Relaxed structures: NbW

Films of NbW with (010) faces were cut to different thicknesses. Each has the bulk's composition, and bare surfaces. Indices refer to the conventional cell of the ordered crystal (Cmmm). On the cubic axes of the simpler crystal in which Nb and W aren't told apart, (010) is of the type {110}. The in-plane lattice was held at the bulk's, and all atoms relaxed.

The (010) surface of NbW (Cmmm), 6.8 Å film, relaxed in PBE (VASP):
6
Lattice="4.6048 0 0 0 3.2292 0 0 0 17.5516" pbc="T T F"
Nb 0 1.615 6.469
W 2.302 0 6.601
Nb 0 0 8.776
W 2.302 1.615 8.776
W 2.302 0 10.951
Nb 0 1.615 11.083

The (010) surface of NbW (Cmmm), 11.4 Å film, relaxed in PBE (VASP):
10
Lattice="4.6048 0 0 0 3.2292 0 0 0 22.1033" pbc="T T F"
Nb 0 1.615 6.472
W 2.302 0 6.624
Nb 0 0 8.755
W 2.302 1.615 8.769
W 2.302 0 11.052
Nb 0 1.615 11.052
Nb 0 0 13.348
W 2.302 1.615 13.335
W 2.302 0 15.479
Nb 0 1.615 15.632

The (010) surface of NbW (Cmmm), 15.9 Å film, relaxed in PBE (VASP):
14
Lattice="4.6048 0 0 0 3.2292 0 0 0 26.6549" pbc="T T F"
Nb 0 1.615 6.466
W 2.302 0 6.618
Nb 0 0 8.747
W 2.302 1.615 8.763
Nb 0 1.615 11.043
W 2.302 0 11.054
Nb 0 0 13.327
W 2.302 1.615 13.327
W 2.302 0 15.601
Nb 0 1.615 15.611
Nb 0 0 17.908
W 2.302 1.615 17.892
W 2.302 0 20.036
Nb 0 1.615 20.189

The (010) surface of NbW (Cmmm), 20.5 Å film, relaxed in PBE (VASP):
18
Lattice="4.6048 0 0 0 3.2292 0 0 0 31.2065" pbc="T T F"
Nb 0 1.615 6.457
W 2.302 0 6.615
Nb 0 0 8.742
W 2.302 1.615 8.755
W 2.302 0 11.048
Nb 0 1.615 11.039
Nb 0 0 13.319
W 2.302 1.615 13.322
W 2.302 0 15.603
Nb 0 1.615 15.603
Nb 0 0 17.888
W 2.302 1.615 17.884
W 2.302 0 20.159
Nb 0 1.615 20.168
Nb 0 0 22.464
W 2.302 1.615 22.451
W 2.302 0 24.592
Nb 0 1.615 24.749
